Relaxed structures: Sr2AgMg

Superlattices of Sr2AgMg and Ca2AgMg were built with (010) interfaces. Each has n planes of Sr and then n of Ca, and n was varied. Indices refer to the conventional cell of the ordered crystal (P21/m). Each stands free: its atoms and lattice relaxed, so the two kinds of layer share one in-plane lattice. The two pure crystals are given unstrained, in the same structure.

Sr2AgMg (P21/m), relaxed in r2SCAN+D3(BJ) (our DFT code):
{"group": "P2_1/m", "cell": {"a": 6.657, "b": 4.691, "c": 9.414, "beta": 109.4}, "sites": [["Ag", "2e", 0.3374, 0.25, 0.7166], ["Mg", "2e", 0.1482, 0.75, 0.7789], ["Sr", "2e", 0.2319, 0.75, 0.4344], ["Sr", "2e", 0.2984, 0.25, 0.0798]]}

Sr2AgMg (P21/m), relaxed in HSE06 (our DFT code):
{"group": "P2_1/m", "cell": {"a": 6.779, "b": 4.766, "c": 9.589, "beta": 109.83}, "sites": [["Ag", "2e", 0.3376, 0.25, 0.7176], ["Mg", "2e", 0.1496, 0.75, 0.7797], ["Sr", "2e", 0.2293, 0.75, 0.4345], ["Sr", "2e", 0.2969, 0.25, 0.0794]]}

Sr2AgMg (P21/m), relaxed in vdW-DF-cx (SIESTA):
{"group": "P2_1/m", "cell": {"a": 6.694, "b": 4.683, "c": 9.175, "beta": 110.71}, "sites": [["Ag", "2e", 0.371, 0.25, 0.7145], ["Mg", "2e", 0.3725, 0.25, 0.2232], ["Sr", "2e", 0.197, 0.75, 0.4316], ["Sr", "2e", 0.2144, 0.75, 0.9205]]}

SrCaAgMg (Pm), 1 + 1 superlattice, relaxed in PBEsol (our DFT code):
{"group": "Pm", "cell": {"a": 6.503, "b": 4.603, "c": 8.961, "beta": 111.1}, "sites": [["Ag", "1a", 0.3843, 0, 0.7161], ["Ag", "1b", 0.6296, 0.5, 0.2875], ["Ca", "1a", 0.7763, 0, 0.0808], ["Ca", "1a", 0.793, 0, 0.5627], ["Mg", "1a", 0.3672, 0, 0.2233], ["Mg", "1b", 0.6452, 0.5, 0.7795], ["Sr", "1b", 0.1868, 0.5, 0.4334], ["Sr", "1b", 0.2176, 0.5, 0.9168]]}

SrCaAgMg (Pm), 1 + 1 superlattice, relaxed in r2SCAN+D3(BJ) (our DFT code):
{"group": "Pm", "cell": {"a": 6.518, "b": 4.636, "c": 9.024, "beta": 110.92}, "sites": [["Ag", "1a", 0.3849, 0, 0.7159], ["Ag", "1b", 0.6288, 0.5, 0.2877], ["Ca", "1a", 0.7791, 0, 0.0786], ["Ca", "1a", 0.7919, 0, 0.5645], ["Mg", "1a", 0.3718, 0, 0.2244], ["Mg", "1b", 0.6428, 0.5, 0.7788], ["Sr", "1b", 0.185, 0.5, 0.4319], ["Sr", "1b", 0.2158, 0.5, 0.9182]]}

SrCaAgMg (Pm), 1 + 1 superlattice, relaxed in HSE06 (our DFT code):
{"group": "Pm", "cell": {"a": 6.625, "b": 4.705, "c": 9.195, "beta": 110.71}, "sites": [["Ag", "1a", 0.3847, 0, 0.7171], ["Ag", "1b", 0.6287, 0.5, 0.2864], ["Ca", "1a", 0.7808, 0, 0.0787], ["Ca", "1a", 0.7905, 0, 0.5645], ["Mg", "1a", 0.3726, 0, 0.223], ["Mg", "1b", 0.6404, 0.5, 0.7798], ["Sr", "1b", 0.1886, 0.5, 0.4317], ["Sr", "1b", 0.2139, 0.5, 0.9188]]}

SrCaAgMg (P-1), 2 + 2 superlattice, relaxed in PBEsol (our DFT code):
{"group": "P-1", "cell": {"a": 6.519, "b": 8.943, "c": 9.126, "alpha": 89.97, "beta": 70.74, "gamma": 89.87}, "sites": [["Ag", "2i", 0.3335, 0.8701, 0.2798], ["Ag", "2i", 0.3634, 0.3786, 0.2937], ["Ca", "2i", 0.2486, 0.6262, 0.5522], ["Ca", "2i", 0.3176, 0.3801, 0.9042], ["Mg", "2i", 0.1327, 0.6039, 0.2202], ["Mg", "2i", 0.1476, 0.1445, 0.2167], ["Sr", "2i", 0.2281, 0.1241, 0.5708], ["Sr", "2i", 0.2941, 0.8686, 0.9236]]}

SrCaAgMg (P-1), 2 + 2 superlattice, relaxed in r2SCAN+D3(BJ) (our DFT code):
{"group": "P-1", "cell": {"a": 6.522, "b": 9.016, "c": 9.197, "alpha": 89.92, "beta": 70.67, "gamma": 89.81}, "sites": [["Ag", "2i", 0.333, 0.8701, 0.2797], ["Ag", "2i", 0.3636, 0.3782, 0.2951], ["Ca", "2i", 0.2461, 0.6261, 0.5532], ["Ca", "2i", 0.3123, 0.3814, 0.9054], ["Mg", "2i", 0.136, 0.6025, 0.2214], ["Mg", "2i", 0.1501, 0.1458, 0.2173], ["Sr", "2i", 0.2274, 0.1242, 0.5726], ["Sr", "2i", 0.2902, 0.8677, 0.9255]]}

SrCaAgMg (P-1), 2 + 2 superlattice, relaxed in HSE06 (our DFT code):
{"group": "P-1", "cell": {"a": 6.619, "b": 9.208, "c": 9.347, "alpha": 89.98, "beta": 70.47, "gamma": 89.94}, "sites": [["Ag", "2i", 0.335, 0.8703, 0.2804], ["Ag", "2i", 0.3589, 0.3787, 0.2919], ["Ca", "2i", 0.2421, 0.6247, 0.5565], ["Ca", "2i", 0.3086, 0.3806, 0.9089], ["Mg", "2i", 0.139, 0.607, 0.221], ["Mg", "2i", 0.1501, 0.1418, 0.2178], ["Sr", "2i", 0.2269, 0.1256, 0.5718], ["Sr", "2i", 0.2904, 0.8683, 0.9251]]}

SrCaAgMg (P-1), 2 + 2 superlattice, relaxed in vdW-DF-cx (SIESTA):
{"group": "P-1", "cell": {"a": 6.535, "b": 8.83, "c": 9.243, "alpha": 89.88, "beta": 89.96, "gamma": 69.1}, "sites": [["Ag", "2i", 0.3532, 0.2976, 0.6215], ["Ag", "2i", 0.375, 0.2825, 0.1296], ["Ca", "2i", 0.1866, 0.5618, 0.3719], ["Ca", "2i", 0.2166, 0.0892, 0.3836], ["Mg", "2i", 0.3625, 0.7686, 0.61], ["Mg", "2i", 0.3666, 0.7825, 0.1394], ["Sr", "2i", 0.1931, 0.5757, 0.8782], ["Sr", "2i", 0.2136, 0.0743, 0.8659]]}

Ca2AgMg (P21/m), relaxed in PBEsol (our DFT code):
{"group": "P2_1/m", "cell": {"a": 6.436, "b": 4.934, "c": 7.581, "beta": 111.36}, "sites": [["Ag", "2e", 0.3806, 0.25, 0.6673], ["Ca", "2e", 0.1301, 0.75, 0.4027], ["Ca", "2e", 0.2501, 0.75, 0.9333], ["Mg", "2e", 0.37, 0.25, 0.2788]]}

Ca2AgMg (P21/m), relaxed in r2SCAN+D3(BJ) (our DFT code):
{"group": "P2_1/m", "cell": {"a": 6.434, "b": 4.958, "c": 7.643, "beta": 111.68}, "sites": [["Ag", "2e", 0.3819, 0.25, 0.665], ["Ca", "2e", 0.1283, 0.75, 0.401], ["Ca", "2e", 0.2496, 0.75, 0.9346], ["Mg", "2e", 0.3697, 0.25, 0.2787]]}

Ca2AgMg (P21/m), relaxed in HSE06 (our DFT code):
{"group": "P2_1/m", "cell": {"a": 6.54, "b": 5.024, "c": 7.809, "beta": 110.84}, "sites": [["Ag", "2e", 0.3848, 0.25, 0.6671], ["Ca", "2e", 0.1334, 0.75, 0.4052], ["Ca", "2e", 0.2467, 0.75, 0.9346], ["Mg", "2e", 0.3704, 0.25, 0.2779]]}

Ca2AgMg (P21/m), relaxed in vdW-DF-cx (SIESTA):
{"group": "P2_1/m", "cell": {"a": 6.437, "b": 4.954, "c": 7.56, "beta": 110.86}, "sites": [["Ag", "2e", 0.3794, 0.25, 0.6714], ["Ca", "2e", 0.1327, 0.75, 0.4037], ["Ca", "2e", 0.2441, 0.75, 0.931], ["Mg", "2e", 0.3681, 0.25, 0.2752]]}
